Relaxed structures: Cd3S2Se

Films of Cd3S2Se were cut with (010) or (100) faces. Each has the bulk's composition, and bare surfaces. Indices refer to the conventional cell of the ordered crystal (Imm2). On the cubic axes of the simpler crystal in which S and Se aren't told apart, (010) is of the type {110} and (100) is of the type {110}. The in-plane lattice was held at the bulk's, and all atoms relaxed.

The (010) surface of Cd3S2Se (Imm2), 12.6 Å film, relaxed in PBEsol (GPAW):
12
Lattice="5.8975 0 0 0 4.1727 0 0 0 23.5973" pbc="T T F"
S 1.481 2.086 6.4
Cd 0.349 0 7.011
Cd 2.766 2.086 8.539
Se 4.337 0 8.739
S 1.406 2.086 10.711
Cd 5.879 0 10.894
Cd 2.93 2.086 12.703
S 4.355 0 12.887
Se 1.388 2.086 14.858
Cd 5.715 0 15.059
Cd 3.297 2.086 16.587
S 4.43 0 17.198
